PdPtIn2F12 (C2/m)

PdPtIn2F12 was modelled from PtInF6 (C2/m) by replacing 50% of the Pt by Pd in an ordered pattern.

r2SCAN+D3(BJ): meta-GGA DFT (VASP), gave the structure
HSE06+D3(BJ): hybrid DFT (VASP), at the r2SCAN+D3(BJ) geometry
rev-vdW-DF2: plane-wave DFT (Quantum ESPRESSO), relaxed for itself

Computing times, on virtual CPUs of a shared Intel Xeon server
Method | k-points | One run
r2SCAN+D3(BJ) (VASP) | 6×5×5 | not given
r2SCAN+D3(BJ) (GPAW) | 6×5×5 | 5.7 min on 8 CPUs
rev-vdW-DF2 (Quantum ESPRESSO) | 6×5×5 | not given
HSE06+D3(BJ) (VASP) | 3×3×3 | not given
PBEsol+DMFT (w2dynamics) | 8×6×6 | not given
One run is the wall time to compute the 16-atom cell from scratch, at fixed geometry with those k-points, plus any analysis of its bands, orbitals and charges, which differs between methods. DMFT's k-points and times are for primitive cells, which can have fewer atoms, and one run covers its bands and all the iterations of its loop.

Spin-orbit coupling is left out of the properties listed below, though the crystal holds Pt. A review of the runs doubts the band gap from r2SCAN+D3(BJ) (VASP), rev-vdW-DF2 (Quantum ESPRESSO) and HSE06+D3(BJ) (VASP), as a missing or small moment may come from starting with too little spin, or none.

data_PdPtIn2F12
_symmetry_space_group_name_H-M 'C2/m'
_symmetry_Int_Tables_number 12
_cell_length_a 10.728
_cell_length_b 8.047
_cell_length_c 5.229
_cell_angle_alpha 90
_cell_angle_beta 102.32
_cell_angle_gamma 90
loop_
_atom_site_label
_atom_site_fract_x
_atom_site_fract_y
_atom_site_fract_z
F1 0.382 0 0.1549
F2 0.1594 0 0.4208
F3 0.3695 0.337 0.0748
F4 0.105 0.3426 0.3527
In1 0.7451 0 0.2126
Pd1 0 0 0
Pt1 0 0.5 0.5

Property | Method and value
Band gap (eV) | r2SCAN+D3(BJ) gives 0.11, HSE06+D3(BJ) gives 1.04, rev-vdW-DF2 gives 0.07
Formation energy (eV/atom) | r2SCAN+D3(BJ) gives −1.982, rev-vdW-DF2 gives −1.835
Volume per atom (Å³) | r2SCAN+D3(BJ) gives 13.78, rev-vdW-DF2 gives 14.41

The r2SCAN+D3(BJ) gap is so narrow that the bands may be crossed or inverted. Dynamical mean-field theory (PBEsol+DMFT in w2dynamics; U = 5.2 eV and J = 0.7 eV on Pd d; a static U of 12 eV on F p) describes the paramagnet at 600 K. Such results depend on U and J, and a gap is typically 0.6 eV off. The paramagnet is an insulator, whose states are 66% Pd d just below the gap and 0% just above. It has a gap of about 1.6 eV and unscreened d moments of up to 1.8 μB.